Relaxed structures: HfZrSi2O8

In HfZrSi2O8, a fraction x of the Si atoms was replaced by Ge. Every composition used one cell of 12 atoms with 2 of these sites, and the atoms and the lattice relaxed.

HfZrSiGeO8 (I-4m2), relaxed in PBEsol (VASP):
{"group": "I-4m2", "cell": {"a": 6.639, "c": 6.11}, "sites": [["Ge", "2c", 0, 0.5, 0.25], ["Hf", "2a", 0, 0, 0], ["O", "8i", 0, 0.1826, 0.6809], ["O", "8i", 0, 0.3098, 0.054], ["Si", "2b", 0, 0, 0.5], ["Zr", "2d", 0, 0.5, 0.75]]}
